Relaxed structures: SnZnGe2N4

In SnZnGe2N4, every Zn atom was replaced by Mg or Cd. Each began in the structure of SnZnGe2N4, and the atoms and the lattice relaxed within its symmetry.

SnCdGe2N4 (Cm), held on the lattice of SnZnGe2N4, relaxed in PBEsol (VASP):
{"group": "Cm", "cell": {"a": 8.969, "b": 5.595, "c": 5.123, "beta": 123.93}, "sites": [["Cd", "2a", 0.1181, 0, 0.5687], ["Ge", "2a", 0.1184, 0.5, 0.1198], ["Ge", "2a", 0.3795, 0, 0.3808], ["N", "2a", 0.1073, 0.5, 0.7525], ["N", "2a", 0.3899, 0, 0.0368], ["N", "4b", 0.2602, 0.2606, 0.4087], ["Sn", "2a", 0.3664, 0.5, 0.8242]]}
